Orthorhombic EuMo2Fe10 from first principles

The starting structure is that of TbMo2Fe10 (Immm), with Tb replaced by Eu.

VASP relaxed the atoms and the lattice in PBE+U, with PBE PAW potentials (Fe_pv, Mo_pv, Eu), a 520 eV cutoff, Gaussian smearing of 0.1 eV, U = 6 eV on Eu f and 6×6×6 k-points along the computed cell's own vectors. The spins are collinear and spin–orbit coupling is left out, so no moment has an orbital part. An atom's moment is the part within a sphere round it, so the atoms' moments needn't add up to the cell's. In a test, such moments on V to Ni lay typically 0.2 to 0.4 μB from measured ordered moments. In a test, a search of spin orders like the one below ended with antiparallel spins for three in four known antiferromagnets, and with parallel ones for seven in eight ferromagnets.

Computing times, on virtual CPUs of a shared Intel Xeon server
Method | k-points | Work | Runs | Total CPU time
PBE+U (VASP) | 6×6×6 | 1 cell of 13 atoms, relaxed | 6 | 50 h
A total includes any relaxation, mostly from another method's geometry, and further runs for band edges, spin states, other properties or references, whose cells and meshes can differ.

The PBE+U formation energy is against the pure elements, each relaxed by the same method, and has no fitted corrections. In a test on known compounds, such values lay typically 0.05 eV per atom from measured enthalpies, and over 0.18 in one case of ten.

The crystal is orthorhombic, Immm (No. 71), with a = 4.715 Å, b = 8.599 Å, c = 8.661 Å. These and the sites are of the conventional cell, and the computed one has 13 atoms.

Element | Site | Position | Spin moment in PBE+U (μB)
Fe | 8k | 1/4, 1/4, 1/4 | 1.69
Fe | 4h | 1/2, 0.2246, 0 | 2.16
Fe | 4j | 1/2, 0, 0.2320 | 1.99
Fe | 4g | 0, 0.3589, 0 | 2.51
Mo | 4i | 0, 0, 0.3589 | −0.56
Eu | 2a | 0, 0, 0 | −6.70

Property | Method and value
Net spin moment of the 13-atom cell | PBE+U gives 11.39 μB
Formation energy | PBE+U gives 0.114 eV/atom
Volume | PBE+U gives 13.51 Å³ per atom

In PBE+U the state given has antiparallel spins that don't cancel, and no gap or one of under 0.1 eV. Its spins started with sizes of 3 μB on Fe and 7 μB on Eu. The crystal was first relaxed from a start with the spin of Eu opposed to those of the 3d metals, and one other pattern of signs was then tried at that geometry. The first state is the one given. The other had antiparallel spins that cancel, and lay 124 meV per atom of Eu or Fe above it. An order that wasn't tried may lie lower. The relaxation kept the symmetry of the atoms and their starting spins. Any distortions of under 0.02 Å were then averaged out.

As the formation energy is positive, the crystal is unstable against its elements in this method.